Relaxed structures: Y3Rh2AgIn3

The amount of Pb in Y3Rh2AgIn3 was varied, by putting it in place of one In atom in cells of 27 and 18 atoms. In each cell the atoms and the lattice relaxed.

Y3Rh2AgIn3 (P-62m), relaxed in PBEsol:
{"group": "P-62m", "cell": {"a": 7.598, "c": 3.801}, "sites": [["Ag", "1a", 0, 0, 0], ["In", "3g", 0, 0.2675, 0.5], ["Rh", "2d", "1/3", "2/3", 0.5], ["Y", "3f", 0, 0.5883, 0]]}

Y3Rh2AgIn3 (P-62m), relaxed in r2SCAN+rVV10:
{"group": "P-62m", "cell": {"a": 7.637, "c": 3.822}, "sites": [["Ag", "1a", 0, 0, 0], ["In", "3g", 0, 0.2668, 0.5], ["Rh", "2d", "1/3", "2/3", 0.5], ["Y", "3f", 0, 0.588, 0]]}

Y3Rh2AgIn3 (P-62m), relaxed in HSEsol:
{"group": "P-62m", "cell": {"a": 7.603, "c": 3.79}, "sites": [["Ag", "1a", 0, 0, 0], ["In", "3g", 0, 0.2667, 0.5], ["Rh", "2d", "1/3", "2/3", 0.5], ["Y", "3f", 0, 0.5865, 0]]}

Y3Rh2AgIn3 (P-62m), relaxed in HSE06:
{"group": "P-62m", "cell": {"a": 7.688, "c": 3.827}, "sites": [["Ag", "1a", 0, 0, 0], ["In", "3g", 0, 0.2674, 0.5], ["Rh", "2d", "1/3", "2/3", 0.5], ["Y", "3f", 0, 0.5867, 0]]}

Pb substituting for In in Y3Rh2AgIn3 (P-62m), 11.1% Pb, relaxed in r2SCAN:
27
Lattice="3.8218 6.6494 -3.8507 3.8476 -6.6642 -3.8506 -7.6695 0.0149 -3.8507" pbc="T T T"
In -1.01 -1.777 -9.609
In 2.044 -0.014 -9.609
Pb -1.028 1.781 -9.613
Y -2.252 -3.927 -7.711
Y 1.573 -2.725 -7.686
Y -3.143 -0.006 -7.681
Y 4.527 -0.013 -7.711
Y 1.577 2.719 -7.681
Y -2.273 3.936 -7.692
Ag 0.012 -0.021 -7.626
In 2.823 -4.889 -5.836
Rh 0.006 -4.446 -5.769
Rh -3.833 -2.169 -5.778
Rh 3.847 -2.228 -5.769
In -1.046 -1.81 -5.763
In -5.623 0.018 -5.809
In 2.09 0.001 -5.763
Rh -3.837 2.239 -5.775
Rh 3.795 2.235 -5.778
Rh -0.021 4.443 -5.775
In 2.796 4.879 -5.809
In -1.043 1.807 -5.73
Y 1.589 -2.752 -3.875
Y -3.182 0.002 -3.861
Ag 0.009 -0.015 -3.893
Y 1.589 2.757 -3.861
Ag 0.014 -0.024 -0.039

Pb substituting for In in Y3Rh2AgIn3 (P-62m), 11.1% Pb, relaxed in PBEsol:
27
Lattice="3.782 6.5763 -3.8248 3.8042 -6.589 -3.8247 -7.5862 0.0128 -3.8248" pbc="T T T"
In -1.001 -1.756 -9.551
In 2.021 -0.011 -9.551
Pb -1.016 1.76 -9.556
Y -2.222 -3.881 -7.657
Y 4.471 -0.016 -7.657
Y 1.56 -2.701 -7.639
Y -3.113 -0.006 -7.636
Ag 0.013 -0.023 -7.596
Y 1.561 2.693 -7.636
Y -2.247 3.891 -7.641
In 2.79 -4.833 -5.777
In -5.56 0.017 -5.762
In 2.765 4.824 -5.762
Rh 0.005 -4.393 -5.728
Rh -3.79 -2.152 -5.738
Rh 3.802 -2.201 -5.728
In -1.027 -1.776 -5.727
In 2.051 0.001 -5.727
In -1.023 1.773 -5.705
Rh -3.793 2.212 -5.738
Rh 3.758 2.206 -5.738
Rh -0.019 4.391 -5.738
Y 1.565 -2.711 -3.845
Y -3.141 0.005 -3.832
Ag 0.005 -0.009 -3.848
Y 1.566 2.723 -3.832
Ag 0.014 -0.025 -0.035

Pb substituting for In in Y3Rh2AgIn3 (P-62m), 11.1% Pb, relaxed in r2SCAN+rVV10:
27
Lattice="3.8084 6.6265 -3.8247 3.8344 -6.6414 -3.8246 -7.6429 0.015 -3.8247" pbc="T T T"
In -1.004 -1.768 -9.541
In 2.033 -0.014 -9.541
Pb -1.023 1.772 -9.546
Y -2.247 -3.918 -7.659
Y 4.516 -0.013 -7.659
Y 1.567 -2.714 -7.633
Y -3.13 -0.004 -7.629
Ag 0.011 -0.02 -7.567
Y 1.568 2.709 -7.629
Y -2.267 3.926 -7.642
In 2.815 -4.876 -5.8
In -5.608 0.018 -5.773
In 2.789 4.865 -5.773
Rh 0.006 -4.432 -5.73
Rh -3.823 -2.164 -5.738
Rh 3.835 -2.222 -5.73
In -1.044 -1.806 -5.725
In 2.086 0.001 -5.725
In -1.041 1.803 -5.691
Rh -3.826 2.232 -5.736
Rh 3.786 2.228 -5.738
Rh -0.02 4.429 -5.736
Ag 0.009 -0.016 -3.874
Y 1.584 -2.743 -3.849
Y -3.171 0.003 -3.836
Y 1.583 2.748 -3.836
Ag 0.013 -0.023 -0.038

Pb substituting for In in Y3Rh2AgIn3 (P-62m), 11.1% Pb, relaxed in HSE06:
27
Lattice="3.8509 6.699 -3.7923 3.8759 -6.7132 -3.7918 -7.727 0.0145 -3.7923" pbc="T T T"
In -1.038 -1.817 -9.473
In 2.092 -0.009 -9.473
Pb -1.05 1.818 -9.474
Y -2.268 -3.95 -7.588
Y 1.585 -2.746 -7.582
Y -3.174 -0.01 -7.572
Ag 0.012 -0.02 -7.552
Y 4.555 -0.011 -7.588
Y 1.596 2.744 -7.572
Y -2.287 3.961 -7.569
In 2.829 -4.9 -5.731
Rh 0.003 -4.47 -5.685
Rh -3.858 -2.192 -5.691
Rh 3.87 -2.238 -5.685
In -1.054 -1.818 -5.685
In -5.645 0.013 -5.699
In 2.102 0.003 -5.685
In -1.049 1.817 -5.653
Rh 3.827 2.245 -5.691
Rh -3.86 2.254 -5.686
Rh -0.022 4.47 -5.686
In 2.811 4.895 -5.699
Y 1.595 -2.762 -3.811
Y -3.191 -0.001 -3.8
Ag 0.008 -0.013 -3.808
Y 1.597 2.763 -3.8
Ag 0.011 -0.019 -0.019

Pb substituting for In in Y3Rh2AgIn3 (P-62m), 16.7% Pb, relaxed in r2SCAN:
{"group": "Amm2", "cell": {"a": 7.633, "b": 13.338, "c": 7.741}, "sites": [["Ag", "4c", 0.2501, 0, 0.0046], ["In", "2b", 0.5, 0, 0.7329], ["In", "4d", 0, 0.1348, 0.1372], ["In", "4e", 0.5, 0.1357, 0.1327], ["Pb", "2a", 0, 0, 0.727], ["Rh", "4d", 0, 0.17, 0.497], ["Rh", "4e", 0.5, 0.1646, 0.4983], ["Y", "4c", 0.2527, 0, 0.4085], ["Y", "8f", 0.2503, 0.206, 0.7959]]}

Pb substituting for In in Y3Rh2AgIn3 (P-62m), 16.7% Pb, relaxed in PBEsol:
{"group": "Amm2", "cell": {"a": 7.555, "b": 13.216, "c": 7.664}, "sites": [["Ag", "4c", 0.2491, 0, 0.0043], ["In", "2a", 0, 0, 0.7324], ["In", "4d", 0, 0.1357, 0.1331], ["In", "4e", 0.5, 0.1347, 0.1365], ["Pb", "2b", 0.5, 0, 0.7281], ["Rh", "4d", 0, 0.165, 0.4986], ["Rh", "4e", 0.5, 0.1694, 0.4973], ["Y", "4c", 0.2477, 0, 0.4083], ["Y", "8f", 0.2497, 0.2059, 0.7958]]}

Pb substituting for In in Y3Rh2AgIn3 (P-62m), 16.7% Pb, relaxed in r2SCAN+rVV10:
{"group": "Amm2", "cell": {"a": 7.589, "b": 13.284, "c": 7.711}, "sites": [["Ag", "4c", 0.2499, 0, 0.0045], ["In", "2a", 0, 0, 0.7333], ["In", "4d", 0, 0.1355, 0.1326], ["In", "4e", 0.5, 0.1347, 0.137], ["Pb", "2b", 0.5, 0, 0.7275], ["Rh", "4d", 0, 0.1646, 0.4984], ["Rh", "4e", 0.5, 0.1697, 0.4973], ["Y", "4c", 0.2475, 0, 0.4085], ["Y", "8f", 0.2496, 0.2058, 0.7957]]}

Pb substituting for In in Y3Rh2AgIn3 (P-62m), 16.7% Pb, relaxed in HSEsol:
{"group": "Amm2", "cell": {"a": 7.528, "b": 13.22, "c": 7.668}, "sites": [["Ag", "4c", 0.2505, 0, 0.0041], ["In", "2a", 0, 0, 0.7336], ["In", "4d", 0, 0.1354, 0.1322], ["In", "4e", 0.5, 0.1347, 0.137], ["Pb", "2b", 0.5, 0, 0.7277], ["Rh", "4d", 0, 0.1644, 0.498], ["Rh", "4e", 0.5, 0.1694, 0.4981], ["Y", "4c", 0.2475, 0, 0.4098], ["Y", "8f", 0.2498, 0.2064, 0.7951]]}

Pb substituting for In in Y3Rh2AgIn3 (P-62m), 16.7% Pb, relaxed in HSE06:
{"group": "Amm2", "cell": {"a": 7.606, "b": 13.361, "c": 7.752}, "sites": [["Ag", "4c", 0.2494, 0, 0.0042], ["In", "2b", 0.5, 0, 0.733], ["In", "4d", 0, 0.1351, 0.1374], ["In", "4e", 0.5, 0.1358, 0.1325], ["Pb", "2a", 0, 0, 0.7269], ["Rh", "4d", 0, 0.1697, 0.4977], ["Rh", "4e", 0.5, 0.1644, 0.4979], ["Y", "4c", 0.2527, 0, 0.4098], ["Y", "8f", 0.2502, 0.2064, 0.7953]]}
